Relaxed structures from a DFT study of La on Si's site in ZrSiO4 (I41/amd)

They can include metastable forms and reference structures, such as a clean host or a free molecule. Learned potentials proposed many of the starting structures, and made any amorphous part.

A periodic cell (LaO168Si41Zr42, atomic moments summing to 0.9 μB), relaxed in r2SCAN:
252
Lattice="-13.2452 0 5.988 -6.6226 -13.2452 0 3.3113 3.3113 14.9701" pbc="T T T"
O -4.499 -8.138 0.277
O -6.128 -10.147 0.712
Si -3.311 -4.963 0.746
O -6.596 -12.804 0.938
O -9.942 -12.815 1.84
O -3.302 -6.18 1.822
O -3.311 -3.743 1.818
La -7.16 -11.053 2.243
Si -6.616 -4.919 2.247
Zr -3.301 -1.66 2.259
O -7.802 -8.398 2.604
O -5.396 -8.265 2.648
O -5.403 -1.65 2.668
O -1.228 -1.595 2.706
O -12.076 -11.58 3.33
O -7.836 -4.954 3.314
O -5.399 -4.95 3.315
Si -6.606 -8.27 3.726
Zr -9.93 -4.962 3.747
Zr -3.299 -4.976 3.735
Si -6.618 -1.645 3.746
O -8.061 -12.096 3.777
Zr -10.084 -11.632 3.903
O -9.919 -9.515 4.185
O -9.893 -7.077 4.154
O -3.317 -7.061 4.163
O -9.921 -2.883 4.163
O -3.301 -2.894 4.176
O -3.45 -0.467 4.214
O -6.687 -9.541 4.747
O -13.244 -9.503 4.818
O -13.238 -7.062 4.813
O -6.644 -7.066 4.797
O -6.62 -2.87 4.813
O -6.621 -0.428 4.824
O 0.087 -0.509 4.918
Si -9.922 -8.284 5.247
Zr -6.621 -4.958 5.234
Si -9.926 -1.655 5.227
Zr -13.306 -11.587 5.274
Zr -13.243 -4.958 5.256
Si -3.336 -1.691 5.264
Zr -6.571 -11.665 5.357
O -17.727 -11.675 5.561
O -15.342 -11.583 5.689
O -11.21 -11.585 5.737
O -11.144 -4.977 5.659
O -8.711 -4.969 5.661
O -4.535 -4.971 5.658
O -2.09 -4.974 5.657
O -8.747 -11.523 5.829
O -15.318 -8.29 6.301
O -11.148 -8.272 6.31
O -8.716 -8.285 6.33
O -4.549 -8.297 6.294
O -11.145 -1.658 6.293
O -4.544 -1.701 6.346
O -8.712 -1.645 6.307
O -2.103 -1.646 6.318
Si -16.596 -11.6 6.732
Zr -13.238 -8.274 6.741
Zr -6.635 -8.289 6.739
Si -9.93 -4.961 6.736
Si -3.311 -4.97 6.723
Zr -6.635 -1.653 6.75
Zr -13.234 -1.556 6.704
Si -9.992 -11.57 6.826
O -6.634 -6.197 7.145
O -6.64 -3.754 7.148
O -13.264 -10.365 7.176
O -6.611 -10.365 7.191
O -13.244 -6.185 7.161
O -13.246 -3.737 7.16
O -6.648 0.438 7.179
O 0.003 0.417 7.228
O -16.638 -10.359 7.775
O -9.932 -6.18 7.809
O -3.315 -6.191 7.789
O -3.306 -3.75 7.798
O -9.934 -3.74 7.805
O -9.975 0.439 7.814
O -10.019 -10.349 7.883
O -3.376 0.44 7.865
Zr -16.553 -8.285 8.219
Zr -3.318 -8.281 8.221
Si -13.243 -4.953 8.225
Si -6.636 -4.975 8.216
Zr -9.95 -1.641 8.234
Zr -3.319 -1.648 8.245
Si -13.282 -11.585 8.254
Si -6.631 -11.582 8.267
Zr -9.94 -8.261 8.257
O -5.41 -8.275 8.649
O -14.47 -8.277 8.657
O -12.029 -8.265 8.663
O -7.846 -8.276 8.661
O -7.854 -1.658 8.66
O -5.415 -1.657 8.667
O -1.222 -1.659 8.661
O -12.027 -1.634 8.657
O -14.498 -11.579 9.315
O -12.055 -11.588 9.325
O -14.462 -4.974 9.3
O -12.024 -4.973 9.302
O -7.848 -4.97 9.296
O -5.412 -4.969 9.274
O -1.237 1.674 9.324
O 1.219 1.667 9.321
O -18.66 -11.625 9.543
Si -13.252 -8.276 9.729
Si -6.623 -8.276 9.729
Zr -9.94 -4.954 9.727
Zr -3.315 -4.95 9.686
Si -6.637 -1.651 9.733
Si -13.234 -1.649 9.743
Si -0.001 -1.649 9.73
Zr -16.664 -11.601 9.77
Zr -9.961 -11.574 9.767
O -16.563 -9.498 10.146
O -3.333 -7.044 10.131
O -3.311 -2.853 10.137
O -9.932 -9.478 10.182
O -9.932 -7.043 10.162
O -9.94 -2.878 10.161
O -9.933 -0.446 10.175
O -3.31 -0.42 10.166
O -13.247 -9.49 10.805
O -6.628 -9.489 10.808
O -13.253 -7.059 10.802
O -6.621 -7.053 10.796
O -13.25 -2.902 10.785
O -6.637 -2.872 10.802
O -6.632 -0.435 10.807
O -0.004 -0.427 10.8
Zr -13.268 -11.588 11.218
Si -16.565 -8.284 11.218
Si -9.93 -8.256 11.242
Si -3.33 -8.272 11.188
Zr -13.243 -4.97 11.215
Zr -6.63 -4.956 11.203
Si -9.932 -1.664 11.241
Si -3.308 -1.643 11.223
Zr 0 1.665 11.232
O -8.713 -4.961 11.65
O -4.542 -4.881 11.575
O -2.088 -4.905 11.589
O -15.322 -11.591 11.671
O -11.152 -4.965 11.656
O -4.536 1.676 11.661
O -2.091 1.68 11.667
O -17.755 -11.604 11.774
O -15.35 -8.28 12.295
O -11.151 -8.257 12.309
O -8.707 -8.254 12.312
O -4.544 -8.29 12.267
O -11.135 -1.684 12.332
O -8.706 -1.662 12.307
O -4.529 -1.635 12.293
O -2.087 -1.633 12.294
Si -3.321 -4.907 12.633
Zr -13.252 -8.28 12.717
Zr -6.618 -8.262 12.72
Si -9.93 -4.963 12.722
Zr -13.239 -1.684 12.738
Zr -6.623 -1.651 12.721
Zr 0.01 -1.644 12.716
Si -3.314 1.688 12.728
Si -9.879 1.648 12.772
O -13.237 -6.195 13.142
O -6.613 -6.18 13.13
O -13.239 -3.761 13.14
O 0 0.453 13.148
O -13.239 -10.364 13.151
O -6.603 -10.346 13.165
O -6.619 -3.746 13.151
O -6.614 0.435 13.152
O -3.371 -6.152 13.63
O -3.307 -3.689 13.725
O -16.509 -10.37 13.827
O -9.931 -10.342 13.801
O -9.928 -6.182 13.798
O -9.916 -3.755 13.807
O -9.882 0.426 13.836
O -3.311 0.466 13.795
Zr -3.254 -8.333 14.108
Zr -9.944 -8.263 14.223
Si -13.238 -4.978 14.212
Si -6.611 -4.972 14.213
Zr -9.925 -1.665 14.231
Zr -3.305 -1.591 14.202
Si -6.609 1.658 14.217
Si 0.007 1.668 14.228
O -14.473 -8.27 14.637
O -12.029 -8.271 14.642
O -5.388 -1.649 14.642
O -1.22 -1.645 14.641
O -7.838 -8.25 14.664
O -5.365 -8.209 14.711
O -12.02 -1.668 14.656
O -7.828 -1.671 14.65
O -14.461 -4.971 15.272
O -12.018 -4.967 15.286
O -7.82 -5.002 15.306
O -5.382 -4.976 15.276
O -7.823 1.655 15.294
O -5.388 1.66 15.289
O -1.219 1.67 15.293
O 1.22 1.659 15.301
Zr -3.268 -4.811 15.562
Si -13.253 -8.273 15.707
Si -6.634 -8.291 15.735
Zr -9.932 -4.967 15.714
Si -6.606 -1.66 15.716
Zr -9.923 1.642 15.718
Zr -3.302 1.683 15.725
O -16.571 -9.499 16.124
O -9.948 -9.482 16.148
O -9.944 -7.05 16.148
O -3.31 -2.815 16.131
O -9.928 -0.459 16.143
O -3.306 -0.396 16.142
O -9.918 -2.893 16.152
O -13.243 -9.497 16.774
O -13.247 -7.052 16.777
O -13.244 -2.869 16.785
O -6.594 -2.888 16.784
O -6.607 -0.446 16.791
O -6.502 -7.095 16.857
Si -9.971 -8.267 17.218
Zr -13.241 -4.959 17.196
Zr -6.629 -4.956 17.216
Si -9.925 -1.669 17.222
Zr -6.611 1.652 17.204
O -11.141 -4.974 17.633
O -8.699 -4.985 17.648
O -11.154 1.603 17.609
O -8.704 1.6 17.601
O -4.523 1.668 17.64
O -15.332 -8.28 18.218
O -11.181 -8.27 18.293
O -11.147 -1.659 18.287
O -8.699 -1.673 18.285
Zr -13.249 -8.283 18.694
Si -9.929 -4.971 18.715
Si -9.927 1.595 18.667
O -13.258 -6.175 19.128
O -13.197 -3.735 19.1
O -6.605 2.861 19.105
O -9.924 2.85 19.663
O -9.927 0.414 19.77
Si -13.211 -4.942 20.183
O -12.029 -1.656 20.628

A periodic cell (LaO168Si41Zr42, charge +2, atomic moments summing to 0.9 μB), relaxed in r2SCAN:
252
Lattice="-13.2452 0 5.988 -6.6226 -13.2452 0 3.3113 3.3113 14.9701" pbc="T T T"
O -4.535 -8.261 0.308
Si -3.308 -4.978 0.743
O -6.437 -12.918 0.866
O -6.593 -10.328 0.938
O -9.907 -12.777 1.841
O -3.313 -6.188 1.823
O -3.295 -3.749 1.816
Si -6.623 -4.96 2.243
Zr -3.319 -1.696 2.24
La -7.285 -11.746 2.394
O -7.851 -8.469 2.702
O -5.417 -8.283 2.656
O -5.393 -1.62 2.667
O -1.199 -1.426 2.665
O -12.254 -11.59 3.276
O -7.841 -4.958 3.317
O -5.4 -4.952 3.311
O -5.43 -11.557 3.552
Zr -10.359 -11.577 3.656
Zr -9.932 -4.957 3.741
Zr -3.313 -4.974 3.743
Si -6.619 -1.641 3.74
Si -6.609 -8.315 3.755
O -10.096 -9.506 4.14
O -9.92 -7.072 4.148
O -3.273 -2.834 4.142
O -3.334 -7.059 4.161
O -9.907 -2.876 4.155
O -3.367 -0.38 4.163
O -8.381 -11.409 4.58
O -13.268 -9.53 4.8
O -13.246 -7.09 4.805
O -6.649 -7.065 4.791
O -6.611 -2.861 4.809
O -6.627 -0.412 4.805
O 0.015 -0.378 4.818
O -6.55 -9.505 4.871
Si -9.971 -8.292 5.221
Zr -13.248 -5.01 5.23
Zr -6.629 -4.963 5.223
Si -9.918 -1.656 5.225
Si -3.31 -1.62 5.23
Zr -13.392 -11.593 5.28
Zr -6.329 -11.581 5.472
O -17.793 -11.565 5.599
O -11.14 -11.569 5.635
O -4.535 -4.953 5.646
O -2.098 -4.958 5.647
O -15.388 -11.597 5.702
O -11.158 -4.971 5.66
O -8.719 -4.963 5.654
O -8.565 -11.931 5.928
O -15.347 -8.299 6.303
O -11.172 -8.265 6.311
O -8.73 -8.342 6.269
O -4.539 -8.282 6.316
O -11.139 -1.704 6.292
O -8.706 -1.63 6.306
O -4.528 -1.647 6.3
O -2.088 -1.616 6.302
Si -16.641 -11.588 6.744
Zr -13.264 -8.288 6.735
Zr -6.637 -8.253 6.735
Si -9.936 -4.963 6.729
Si -3.316 -4.963 6.72
Zr -13.213 -1.74 6.678
Zr -6.619 -1.662 6.736
Si -10.021 -11.614 6.787
O -6.634 -6.181 7.139
O -6.632 -3.746 7.145
O -13.254 -10.382 7.152
O -6.572 -10.37 7.239
O -13.25 -6.208 7.155
O -13.271 -3.773 7.173
O -6.616 0.442 7.152
O 0.161 0.414 7.258
O -16.627 -10.373 7.814
O -9.93 -10.368 7.782
O -9.93 -6.191 7.793
O -3.32 -6.182 7.788
O -9.935 -3.747 7.805
O -3.314 -3.741 7.79
O -10.024 0.437 7.81
O -3.362 0.424 7.832
Si -13.25 -11.593 8.24
Zr -16.572 -8.283 8.227
Zr -9.952 -8.264 8.22
Zr -3.329 -8.272 8.219
Si -13.251 -4.997 8.235
Si -6.632 -4.964 8.219
Zr -9.929 -1.655 8.23
Zr -3.312 -1.676 8.238
Si 0.045 1.647 8.309
O -14.479 -8.289 8.65
O -12.039 -8.291 8.649
O -7.86 -8.275 8.635
O -12.026 -1.663 8.648
O -5.404 -1.662 8.647
O -1.211 -1.645 8.648
O -5.424 -8.266 8.651
O -7.841 -1.646 8.651
O -14.473 -11.598 9.29
O -12.014 -11.58 9.294
O -14.471 -4.98 9.303
O -12.03 -4.979 9.3
O -7.85 -4.968 9.291
O -5.411 -4.966 9.286
O -1.214 1.628 9.315
O 1.254 1.68 9.368
Zr -16.577 -11.589 9.74
Si -13.258 -8.285 9.723
Si -6.647 -8.279 9.717
Zr -9.935 -4.963 9.722
Zr -3.32 -4.961 9.705
Si -6.621 -1.656 9.725
Si 0.005 -1.66 9.73
Si -13.225 -1.615 9.738
Zr -3.3 1.653 9.759
O -9.939 -9.499 10.137
O -9.952 -7.059 10.138
O -3.35 -7.051 10.128
O -9.934 -2.871 10.148
O -3.311 -2.868 10.14
O -16.56 -9.501 10.157
O -9.934 -0.432 10.16
O -3.305 -0.434 10.156
O -13.249 -9.501 10.796
O -6.651 -9.5 10.793
O -13.259 -7.059 10.789
O -6.652 -7.061 10.793
O -6.629 -2.877 10.795
O -13.277 -2.849 10.782
O -6.605 -0.437 10.796
O 0.012 -0.438 10.802
Si -16.57 -8.278 11.221
Si -9.951 -8.278 11.208
Si -3.368 -8.273 11.188
Zr -13.248 -4.97 11.213
Zr -6.631 -4.962 11.211
Si -9.929 -1.655 11.228
Si -3.308 -1.656 11.225
Zr 0.016 1.647 11.249
Zr -6.582 1.652 11.217
O -11.158 -4.954 11.64
O -8.718 -4.973 11.639
O -4.543 -4.934 11.621
O -2.101 -4.935 11.616
O -4.502 1.655 11.647
O -15.241 -11.598 11.659
O -2.074 1.657 11.655
O -17.615 -11.587 11.755
O -15.348 -8.274 12.286
O -11.169 -8.281 12.284
O -8.735 -8.279 12.285
O -4.578 -8.271 12.27
O -11.154 -1.652 12.298
O -8.711 -1.657 12.299
O -4.526 -1.66 12.297
O -2.089 -1.654 12.298
Zr -13.269 -8.282 12.709
Zr -6.658 -8.278 12.687
Si -9.937 -4.967 12.71
Si -3.32 -4.927 12.684
Zr -13.24 -1.675 12.738
Zr -6.617 -1.659 12.72
Zr -0.001 -1.663 12.722
Si -3.29 1.656 12.727
Si -9.758 1.65 12.792
O -13.218 -10.37 13.147
O -13.251 -6.184 13.127
O -6.631 -3.759 13.144
O -13.252 -3.747 13.128
O -6.589 0.428 13.147
O -6.614 -10.363 13.155
O -6.614 -6.204 13.152
O 0.006 0.438 13.159
O -3.324 -6.17 13.715
O -16.462 -10.368 13.831
O -9.92 -10.368 13.793
O -9.943 -6.19 13.779
O -9.926 -3.754 13.79
O -3.314 -3.732 13.784
O -9.842 0.424 13.838
O -3.293 0.439 13.799
Zr -3.306 -8.261 14.119
Zr -9.992 -8.277 14.184
Si -13.255 -4.969 14.203
Si -6.625 -4.976 14.216
Zr -9.923 -1.67 14.228
Zr -3.31 -1.649 14.218
Si -6.594 1.651 14.213
Si 0.013 1.659 14.226
O -14.497 -8.268 14.624
O -12.063 -8.275 14.629
O -7.891 -8.268 14.649
O -7.834 -1.672 14.645
O -5.394 -1.657 14.643
O -1.22 -1.656 14.65
O -5.398 -8.316 14.684
O -12.015 -1.696 14.652
O -14.477 -4.961 15.268
O -12.037 -4.961 15.277
O -7.841 -5.006 15.299
O -5.412 -4.962 15.302
O -7.809 1.647 15.292
O -5.381 1.649 15.292
O -1.203 1.682 15.307
O 1.23 1.653 15.304
Si -13.289 -8.276 15.7
Si -6.668 -8.282 15.671
Zr -9.955 -4.964 15.698
Zr -3.305 -4.95 15.677
Si -6.613 -1.653 15.712
Zr -9.895 1.642 15.736
Zr -3.312 1.648 15.711
O -16.59 -9.504 16.135
O -10.033 -9.502 16.119
O -10.041 -7.058 16.116
O -9.924 -2.894 16.141
O -9.935 -0.457 16.149
O -3.301 -0.429 16.144
O -3.333 -2.876 16.155
O -13.286 -9.5 16.768
O -13.289 -7.054 16.767
O -6.558 -7.105 16.815
O -13.257 -2.875 16.791
O -6.608 -2.877 16.787
O -6.615 -0.441 16.79
Si -10.156 -8.28 17.156
Zr -13.258 -4.963 17.198
Zr -6.641 -4.927 17.208
Si -9.932 -1.677 17.216
Zr -6.605 1.654 17.201
O -11.168 -4.978 17.627
O -8.731 -5.001 17.618
O -11.144 1.606 17.644
O -8.696 1.61 17.617
O -4.521 1.661 17.636
O -15.382 -8.266 18.233
O -11.295 -8.282 18.288
O -11.15 -1.68 18.29
O -8.71 -1.684 18.286
Zr -13.331 -8.274 18.693
Si -9.95 -4.993 18.697
Si -9.913 1.604 18.686
O -13.267 -6.185 19.119
O -13.244 -3.746 19.128
O -6.64 2.876 19.125
O -9.944 2.86 19.695
O -9.911 0.4 19.775
Si -13.251 -4.969 20.194
O -12.023 -1.667 20.632

A periodic cell (LaO64Si15Zr16, atomic moments summing to 0.9 μB), relaxed in r2SCAN:
96
Lattice="6.6226 -6.6226 5.988 6.6226 6.6226 5.988 -6.6226 -6.6226 5.988" pbc="T T T"
O 1.163 -1.458 2.616
O -1.252 -1.691 2.667
Si -0.034 -1.647 3.725
Zr 3.583 1.678 3.77
O 3.234 -2.831 4.129
O 3.322 -0.393 4.17
O 0.032 -2.877 4.772
O -0.003 -0.422 4.797
Zr 0.006 -4.98 5.214
Si 3.291 -1.628 5.223
O 4.446 -4.884 5.562
O -4.588 -5.047 5.737
O -2.097 -4.975 5.66
O 2.067 -4.98 5.68
O 4.519 1.661 5.677
O 1.955 1.579 6.05
O 4.514 -1.654 6.276
O 2.084 -1.625 6.299
Zr 6.559 4.878 6.597
Si -3.298 -4.97 6.717
Si 3.322 -4.969 6.727
Zr 6.596 -1.754 6.676
Zr -0.003 -1.67 6.701
O 6.169 -6.382 6.763
Si 3.352 1.638 6.819
O 6.539 -3.727 6.896
O 0.027 -6.186 7.115
O 0.036 -3.76 7.118
O 6.615 0.398 7.165
O 6.62 2.835 7.162
O -3.379 -6.159 7.841
O 3.373 -6.211 7.766
O -3.356 -3.773 7.812
O 3.352 -3.76 7.802
O 3.428 0.411 7.866
O 3.387 2.863 7.872
Zr -3.325 -8.294 8.224
Zr 3.3 -8.282 8.224
La 7.244 -5.347 8.221
Si 0.132 -4.975 8.187
Zr 3.323 -1.69 8.225
Si 6.595 1.612 8.23
O -1.253 -8.194 8.622
O 1.206 -8.228 8.602
O -1.23 -1.751 8.592
O 1.226 -1.749 8.588
O 5.393 -1.696 8.641
O 7.837 -1.79 8.683
O -1.093 -4.986 9.257
O 1.315 -4.998 9.273
O 5.394 1.646 9.32
O 7.814 1.64 9.307
O 5.437 -4.954 9.531
Si 0.002 -1.734 9.643
Si -0.013 -8.242 9.666
Zr 3.447 -4.977 9.749
Si 6.595 -1.696 9.725
Zr 3.3 1.636 9.741
Zr 9.88 1.658 9.747
O 8.178 -4.718 10.017
O 3.306 -7.077 10.145
O 10.039 -2.877 10.131
O 3.25 -9.526 10.176
O 3.302 -2.887 10.167
O 3.281 -0.447 10.155
O 9.915 -0.448 10.158
O 0.027 -0.488 10.633
O -0.017 -9.497 10.655
O -0.01 -2.944 10.742
O -0.007 -7.057 10.774
O 6.613 -0.437 10.76
O 6.524 -2.843 10.876
Zr -0.105 -11.586 11.126
Si 3.288 -8.289 11.22
Zr 0.075 -5.023 11.232
Si 3.28 -1.662 11.222
Si 9.915 -1.681 11.211
Zr 6.517 -4.936 11.367
O 2.068 -4.984 11.665
O 4.472 -4.975 11.763
O 2.081 -8.27 12.303
O 4.518 -8.301 12.278
O 11.109 -1.77 12.288
O 2.058 -1.66 12.291
O 8.687 -1.703 12.266
O 4.483 -1.623 12.314
Zr 6.6 -1.64 12.697
Si 3.237 -4.978 12.776
O 6.519 -6.222 13.199
O 6.527 -3.722 13.218
O 3.238 -6.199 13.834
O 3.221 -3.742 13.821
Zr 3.295 -8.276 14.214
Si 6.589 -4.98 14.234
O 5.344 -4.975 15.269
O 7.836 -4.983 15.264

A periodic cell (LaO64Si15Zr16, charge +3, net moment 2 μB), relaxed in HSE06:
96
Lattice="6.6226 -6.6226 5.988 6.6226 6.6226 5.988 -6.6226 -6.6226 5.988" pbc="T T T"
O 1.177 -1.578 2.646
O -1.224 -1.732 2.67
O 1.429 1.137 3.683
Si -0.017 -1.667 3.758
Zr 3.527 1.565 3.892
O 3.284 -2.905 4.14
O 3.355 -0.487 4.177
O 0.02 -2.897 4.811
O -0.078 -0.481 4.879
Zr 0.016 -4.955 5.234
Si 3.267 -1.705 5.235
O 4.502 -5.071 5.592
O -2.178 -4.966 5.622
O 2.081 -4.96 5.642
O 4.63 1.639 5.717
O 2.184 1.665 5.791
O -4.766 -5.001 6.003
O 2.066 -1.686 6.328
O 4.486 -1.615 6.287
Zr 6.538 -1.477 6.563
Si 3.306 -4.999 6.707
Si -3.307 -5.031 6.762
O 6.171 -3.568 6.772
Zr -0.011 -1.672 6.766
Si 3.415 1.646 6.807
Zr 6.602 4.856 6.772
O -0.011 -6.15 7.129
O -0.012 -3.733 7.145
O 6.673 0.492 7.124
O 6.674 2.878 7.16
O -3.219 -6.22 7.845
O 3.215 -6.205 7.794
O 3.373 -3.787 7.795
O -3.352 -3.799 7.862
O 3.39 0.427 7.863
O 3.419 2.865 7.86
O 5.817 -5.92 7.969
Zr -3.311 -8.308 8.211
Zr 3.298 -8.289 8.225
Si 0.029 -4.944 8.207
Zr 3.291 -1.674 8.24
Si 6.657 1.659 8.24
La 7.477 -4.11 8.255
O -1.22 -8.207 8.576
O 1.215 -8.177 8.575
O 7.808 -1.692 8.597
O 5.386 -1.597 8.612
O -1.205 -1.592 8.705
O 1.207 -1.595 8.7
O 5.425 -5.326 9.056
O -1.142 -4.921 9.322
O 1.239 -4.929 9.288
O 5.446 1.639 9.313
O 7.862 1.631 9.305
Si -0.001 -8.169 9.627
Zr 3.248 -5.003 9.684
Si 6.578 -1.635 9.695
Zr 3.372 1.639 9.701
Zr 9.921 1.633 9.698
Si 0.008 -1.559 9.796
O 3.305 -7.094 10.148
O 3.31 -2.887 10.118
O 9.912 -2.919 10.141
O 9.902 -0.475 10.119
O 3.253 -9.536 10.165
O 3.267 -0.432 10.182
O 6.648 -3.054 10.521
O 0.022 -9.399 10.641
O -0.012 -6.968 10.728
O 0.01 -2.823 10.832
O 6.624 -0.494 10.822
O -0.012 -0.379 10.95
Zr -0.08 -11.443 11.06
Si 3.286 -8.315 11.23
Zr 0.092 -4.897 11.212
Si 3.296 -1.68 11.218
Si 9.919 -1.69 11.211
Zr 6.731 -5.052 11.365
O 4.591 -4.978 11.547
O 2.148 -4.969 11.617
O 2.059 -8.321 12.301
O 4.505 -8.325 12.324
O 2.089 -1.67 12.32
O 4.543 -1.712 12.255
O 8.697 -1.718 12.273
O 11.141 -1.663 12.298
Si 3.395 -4.967 12.668
Zr 6.62 -1.613 12.713
O 6.671 -3.727 13.114
O 6.67 -6.171 13.18
O 3.367 -6.184 13.753
O 3.354 -3.767 13.76
Zr 3.371 -8.229 14.215
Si 6.676 -4.921 14.21
O 5.424 -4.922 15.24
O 7.871 -4.927 15.311

A periodic cell (LaO64Si15Zr16, charge +2, net moment 1 μB), relaxed in HSE06:
96
Lattice="6.6226 -6.6226 5.988 6.6226 6.6226 5.988 -6.6226 -6.6226 5.988" pbc="T T T"
O 1.23 -1.657 2.645
O -1.161 -1.41 2.646
Zr 3.213 1.67 3.741
Si 0.041 -1.609 3.75
O 3.353 -2.866 4.141
O 3.302 -0.427 4.154
O -0.008 -2.845 4.782
O 0.038 -0.39 4.829
Zr -0.006 -4.952 5.206
Si 3.333 -1.649 5.223
O -4.475 -4.896 5.58
O 4.577 -4.972 5.678
O -2.083 -4.948 5.671
O 2.092 -4.931 5.652
O 4.596 1.664 5.678
O 2.238 1.689 5.773
O 2.121 -1.675 6.312
O 4.546 -1.631 6.304
O 6.824 -6.392 6.642
Si -3.332 -4.943 6.723
Si 3.314 -4.945 6.673
Zr 6.656 -1.699 6.67
Zr 0.009 -1.645 6.723
Zr 6.666 4.796 6.724
Si 3.459 1.673 6.812
O 6.691 -3.713 6.916
O -0.059 -6.149 7.095
O -0.07 -3.721 7.111
O 6.644 0.403 7.153
O 6.639 2.804 7.179
O -3.395 -6.175 7.776
O 3.393 -6.13 7.811
O 3.429 -3.784 7.826
O -3.357 -3.739 7.805
O 3.414 0.454 7.859
O 3.45 2.899 7.855
Zr 3.314 -8.287 8.22
Zr -3.289 -8.248 8.204
Si -0.201 -4.94 8.155
Zr 3.338 -1.611 8.224
La 5.971 -5.185 8.31
Si 6.665 1.583 8.251
O -1.207 -8.183 8.582
O 1.239 -8.157 8.592
O -1.203 -1.66 8.631
O 1.235 -1.709 8.623
O 7.862 -1.66 8.628
O 5.427 -1.818 8.668
O 1.014 -4.936 9.246
O -1.346 -4.959 9.27
O 5.454 1.635 9.327
O 7.887 1.644 9.305
O 7.787 -4.958 9.534
Si 0.01 -8.172 9.647
Zr 2.91 -4.932 9.62
Si 0.019 -1.676 9.69
Si 6.665 -1.681 9.718
Zr 9.969 1.663 9.716
Zr 3.371 1.681 9.769
O 3.377 -9.419 10.115
O 3.268 -6.985 10.124
O 3.197 -2.873 10.101
O 3.328 -0.442 10.139
O 9.949 -2.862 10.151
O 9.974 -0.42 10.15
O 4.884 -4.822 10.519
O 0.014 -9.403 10.674
O 0.007 -0.346 10.651
O 0.016 -6.993 10.759
O 0.011 -2.868 10.798
O 6.715 -2.859 10.841
O 6.637 -0.435 10.766
Zr 0.086 -11.442 11.11
Si 3.332 -8.212 11.204
Zr -0.074 -4.994 11.235
Si 3.302 -1.674 11.195
Si 9.975 -1.642 11.219
Zr 6.906 -4.934 11.429
O 2.14 -4.929 11.607
O 4.708 -5.252 11.866
O 2.115 -8.237 12.269
O 4.544 -8.221 12.285
O 2.104 -1.716 12.284
O 4.534 -1.697 12.251
O 11.195 -1.666 12.3
O 8.767 -1.619 12.309
Zr 6.635 -1.61 12.671
Si 3.263 -4.973 12.756
O 6.781 -6.181 13.221
O 6.689 -3.706 13.185
O 3.299 -6.178 13.807
O 3.337 -3.739 13.77
Zr 3.311 -8.294 14.209
Si 6.685 -4.931 14.244
O 5.435 -4.923 15.263
O 7.917 -4.871 15.276

A periodic cell (LaO64Si15Zr16, charge +1), relaxed in HSE06:
96
Lattice="6.6226 -6.6226 5.988 6.6226 6.6226 5.988 -6.6226 -6.6226 5.988" pbc="T T T"
O -1.233 -1.637 2.653
O 1.205 -1.474 2.677
Zr 3.72 1.649 3.631
Si -0.028 -1.614 3.732
O 3.283 -2.834 4.144
O 3.382 -0.395 4.13
O 1.758 1.708 4.567
O -0.002 -2.857 4.777
O -0.034 -0.422 4.852
Zr 0.013 -4.965 5.189
Si 3.302 -1.613 5.211
O -2.078 -4.976 5.645
O 4.471 -4.992 5.594
O 4.48 1.66 5.619
O 2.088 -4.961 5.67
O -4.554 -4.944 5.684
O 1.911 1.43 5.945
O 2.085 -1.615 6.282
O 4.504 -1.598 6.288
Zr 6.584 -1.67 6.627
Zr 6.593 5.011 6.65
Si -3.292 -4.969 6.675
Si 3.33 -4.972 6.734
Zr -0.003 -1.675 6.709
Si 3.379 1.636 6.785
O 6.546 -6.252 6.904
O 6.451 -3.65 6.873
O 0.074 -6.179 7.092
O 0.066 -3.759 7.094
O 6.611 0.446 7.155
O 6.605 2.875 7.153
O 3.357 -6.19 7.796
O -3.387 -6.144 7.813
O -3.369 -3.793 7.816
O 3.379 -3.751 7.793
O 3.344 0.431 7.833
O 3.316 2.872 7.796
Zr -3.326 -8.304 8.22
Zr 3.318 -8.258 8.21
Si 0.207 -4.969 8.151
Zr 3.316 -1.685 8.218
Si 6.587 1.662 8.225
La 7.321 -4.888 8.365
O -1.23 -8.178 8.592
O 1.217 -8.212 8.583
O -1.232 -1.761 8.595
O 1.213 -1.712 8.596
O 5.386 -1.654 8.64
O 7.819 -1.899 8.661
O -1.01 -4.971 9.238
O 1.354 -4.96 9.261
O 5.372 1.661 9.299
O 7.799 1.661 9.315
O 5.443 -4.985 9.566
Si -0.002 -8.216 9.653
Zr 3.416 -4.971 9.739
Si -0.009 -1.71 9.663
Si 6.589 -1.7 9.719
Zr 3.283 1.654 9.721
Zr 9.884 1.656 9.771
O 3.284 -9.501 10.134
O 3.314 -2.876 10.149
O 10.044 -2.91 10.112
O 9.889 -0.479 10.123
O 3.306 -7.061 10.152
O 3.274 -0.433 10.15
O -0.005 -9.456 10.66
O -0.032 -0.469 10.671
O -0.003 -7.015 10.755
O -0.004 -2.909 10.763
O 6.555 -2.895 10.834
O 6.641 -0.455 10.76
Zr -0.085 -11.589 11.178
Si 3.292 -8.285 11.212
Zr 0.075 -4.957 11.249
Si 3.293 -1.656 11.216
Si 9.936 -1.698 11.194
Zr 6.343 -4.983 11.444
O 2.038 -4.965 11.665
O 4.39 -4.965 11.781
O 2.084 -8.276 12.297
O 4.502 -8.304 12.296
O 2.085 -1.673 12.299
O 8.71 -1.733 12.253
O 11.132 -1.679 12.28
O 4.504 -1.633 12.298
Zr 6.621 -1.642 12.688
Si 3.164 -4.968 12.807
O 6.468 -6.213 13.237
O 6.535 -3.741 13.214
O 3.194 -6.192 13.848
O 3.201 -3.746 13.85
Zr 3.305 -8.256 14.208
Si 6.564 -4.97 14.275
O 7.82 -4.979 15.282
O 5.332 -4.949 15.308
